Relaxed structures: W2B

The amount of C in W2B was varied, by putting it in place of one B atom in cells of 24 and 12 atoms. In each cell the atoms and the lattice relaxed.

C substituting for B in W2B (I4/mcm), 12.5% C, relaxed in PBEsol (VASP):
{"group": "I422", "cell": {"a": 7.797, "c": 9.558}, "sites": [["B", "2a", 0, 0, 0], ["B", "4c", 0, 0.5, 0], ["B", "4d", 0, 0.5, 0.25], ["B", "4e", 0, 0, 0.234], ["C", "2b", 0, 0, 0.5], ["W", "16k", 0.0779, 0.2457, 0.6264], ["W", "16k", 0.081, 0.2523, 0.1236]]}

C substituting for B in W2B (I4/mcm), 25% C, relaxed in PBEsol (VASP):
{"group": "P422", "cell": {"a": 5.495, "c": 4.788}, "sites": [["B", "1a", 0, 0, 0], ["B", "1c", 0.5, 0.5, 0], ["B", "1d", 0.5, 0.5, 0.5], ["C", "1b", 0, 0, 0.5], ["W", "8p", 0.169, 0.3275, 0.2505]]}
